Relaxed structures: ZrTiSiGe

In ZrTiSiGe, every Ti atom was replaced by Nb, Hf or Ta. Each began in the structure of ZrTiSiGe, and the atoms and the lattice relaxed within its symmetry.

ZrTiSiGe (Pmmm), unstable to distortion according to a learned potential, relaxed in r2SCAN (VASP):
{"group": "Pmmm", "cell": {"a": 3.82, "b": 3.824, "c": 4.68}, "sites": [["Ge", "1h", 0.5, 0.5, 0.5], ["Si", "1e", 0, 0.5, 0], ["Ti", "1b", 0.5, 0, 0], ["Zr", "1c", 0, 0, 0.5]]}

ZrTiSiGe (Pmmm), unstable to distortion according to a learned potential, relaxed in PBEsol (VASP):
{"group": "Pmmm", "cell": {"a": 3.793, "b": 3.85, "c": 4.524}, "sites": [["Ge", "1h", 0.5, 0.5, 0.5], ["Si", "1e", 0, 0.5, 0], ["Ti", "1b", 0.5, 0, 0], ["Zr", "1c", 0, 0, 0.5]]}

ZrTiSiGe (Pmmm), unstable to distortion according to a learned potential, relaxed in revTPSS (VASP):
{"group": "Pmmm", "cell": {"a": 3.809, "b": 3.858, "c": 4.509}, "sites": [["Ge", "1h", 0.5, 0.5, 0.5], ["Si", "1e", 0, 0.5, 0], ["Ti", "1b", 0.5, 0, 0], ["Zr", "1c", 0, 0, 0.5]]}

ZrNbSiGe (Pmmm), unstable to distortion according to a learned potential, relaxed in r2SCAN (VASP):
{"group": "Pmmm", "cell": {"a": 3.76, "b": 3.826, "c": 4.856}, "sites": [["Ge", "1h", 0.5, 0.5, 0.5], ["Nb", "1b", 0.5, 0, 0], ["Si", "1e", 0, 0.5, 0], ["Zr", "1c", 0, 0, 0.5]]}

ZrNbSiGe (Pmmm), unstable to distortion according to a learned potential, relaxed in PBEsol (VASP):
{"group": "Pmmm", "cell": {"a": 3.727, "b": 3.828, "c": 4.766}, "sites": [["Ge", "1h", 0.5, 0.5, 0.5], ["Nb", "1b", 0.5, 0, 0], ["Si", "1e", 0, 0.5, 0], ["Zr", "1c", 0, 0, 0.5]]}

ZrHfSiGe (Pmmm), unstable to distortion according to a learned potential, relaxed in r2SCAN (VASP):
{"group": "Pmmm", "cell": {"a": 3.782, "b": 3.922, "c": 4.984}, "sites": [["Ge", "1f", 0.5, 0.5, 0], ["Hf", "1g", 0, 0.5, 0.5], ["Si", "1d", 0.5, 0, 0.5], ["Zr", "1a", 0, 0, 0]]}

ZrHfSiGe (Pmmm), unstable to distortion according to a learned potential, relaxed in PBEsol (VASP):
{"group": "Pmmm", "cell": {"a": 3.804, "b": 3.904, "c": 4.818}, "sites": [["Ge", "1f", 0.5, 0.5, 0], ["Hf", "1g", 0, 0.5, 0.5], ["Si", "1d", 0.5, 0, 0.5], ["Zr", "1a", 0, 0, 0]]}

ZrTaSiGe (Pmmm), unstable to distortion according to a learned potential, relaxed in r2SCAN (VASP):
{"group": "Pmmm", "cell": {"a": 3.755, "b": 3.811, "c": 4.859}, "sites": [["Ge", "1h", 0.5, 0.5, 0.5], ["Si", "1e", 0, 0.5, 0], ["Ta", "1b", 0.5, 0, 0], ["Zr", "1c", 0, 0, 0.5]]}

ZrTaSiGe (Pmmm), unstable to distortion according to a learned potential, relaxed in PBEsol (VASP):
{"group": "Pmmm", "cell": {"a": 3.731, "b": 3.81, "c": 4.779}, "sites": [["Ge", "1h", 0.5, 0.5, 0.5], ["Si", "1e", 0, 0.5, 0], ["Ta", "1b", 0.5, 0, 0], ["Zr", "1c", 0, 0, 0.5]]}

ZrTaSiGe (Pmmm), unstable to distortion according to a learned potential, relaxed in revTPSS (VASP):
{"group": "Pmmm", "cell": {"a": 3.746, "b": 3.816, "c": 4.761}, "sites": [["Ge", "1h", 0.5, 0.5, 0.5], ["Si", "1e", 0, 0.5, 0], ["Ta", "1b", 0.5, 0, 0], ["Zr", "1c", 0, 0, 0.5]]}

ZrHfSiGe (Pmmm), held on the lattice of ZrTiSiGe, relaxed in r2SCAN (VASP):
{"group": "Pmmm", "cell": {"a": 3.82, "b": 3.824, "c": 4.68}, "sites": [["Ge", "1h", 0.5, 0.5, 0.5], ["Hf", "1b", 0.5, 0, 0], ["Si", "1e", 0, 0.5, 0], ["Zr", "1c", 0, 0, 0.5]]}

ZrHfSiGe (Pmmm), held on the lattice of ZrTiSiGe, relaxed in PBEsol (VASP):
{"group": "Pmmm", "cell": {"a": 3.793, "b": 3.85, "c": 4.524}, "sites": [["Ge", "1h", 0.5, 0.5, 0.5], ["Hf", "1b", 0.5, 0, 0], ["Si", "1e", 0, 0.5, 0], ["Zr", "1c", 0, 0, 0.5]]}
